Crystal record: TaVSi (P-62m)

This crystal was built from TaMoSi (P-62m) by replacing Mo by V.

How was it computed?
r2SCAN: meta-GGA DFT (VASP), gave the structure
PBEsol: plane-wave DFT (VASP), relaxed for itself
PET-OMat-S: machine-learned potential, relaxed for itself

Computing times, on virtual CPUs of a shared AMD EPYC server
Method | k-points | One run
r2SCAN (VASP) | 5×5×9 | not given
r2SCAN (GPAW) | 5×5×9 | 2.7 min on 8 CPUs
PBEsol (VASP) | 5×5×9 | not given
r2SCAN+SOC (VASP) | 5×5×9 | not given
LAK (VASP) | 5×5×9 | not given
PET-OMat-S | n/a | under 1 s on 1 CPU
PBEsol+DMFT (w2dynamics) | 12×8×8 | not given
One run is the wall time to compute the 9-atom cell from scratch, at fixed geometry with those k-points, plus any analysis of its bands, orbitals and charges, which differs between methods. DMFT's k-points and times are for primitive cells, which can have fewer atoms, and one run covers its bands and all the iterations of its loop.

r2SCAN tends to overstate a metal's moments. The density of states is a broadened average over interpolated bands, and can be 20% or more from the value at the Fermi level itself. The spins were started parallel, and another order may lie lower.

Where are the atoms?
data_TaVSi
_symmetry_space_group_name_H-M 'P-62m'
_symmetry_Int_Tables_number 189
_cell_length_a 6.695
_cell_length_b 6.695
_cell_length_c 3.408
_cell_angle_alpha 90
_cell_angle_beta 90
_cell_angle_gamma 120
loop_
_atom_site_label
_atom_site_fract_x
_atom_site_fract_y
_atom_site_fract_z
Si1 0 0 0
Si2 0.3333 0.6667 0.5
V1 0 0.7455 0.5
Ta1 0 0.4074 0

What is known of its stability?
At 0 K, PET-OMat-S finds no imaginary vibration in a supercell of 18 atoms.

What does the calculation predict?
Property | Method and value
Formation energy (eV/atom) | r2SCAN gives −0.617, PBEsol gives −0.587, PET-OMat-S gives −0.559
Spin moment per atom (μB) | r2SCAN gives 0.41, PBEsol gives 0.12
Volume per atom (Å³) | r2SCAN gives 14.70, PBEsol gives 14.33, PET-OMat-S gives 14.75
Bulk modulus (GPa) | PET-OMat-S gives 195
Density of states at E_F (states/eV per atom) | r2SCAN gives 0.29, PBEsol gives 1.12

It has no band gap in r2SCAN, and the states at the Fermi level are mainly V d and Ta d. OFR2 in the program VASP has no result, as it failed a test of convergence. Dynamical mean-field theory (PBEsol+DMFT in w2dynamics; U = 4.9 eV and J = 0.64 eV on V d) describes the paramagnet at 600 K. Such results depend on U and J. The paramagnet is a Fermi liquid. It has a mass enhancement of 1.4 and no large unscreened d moment.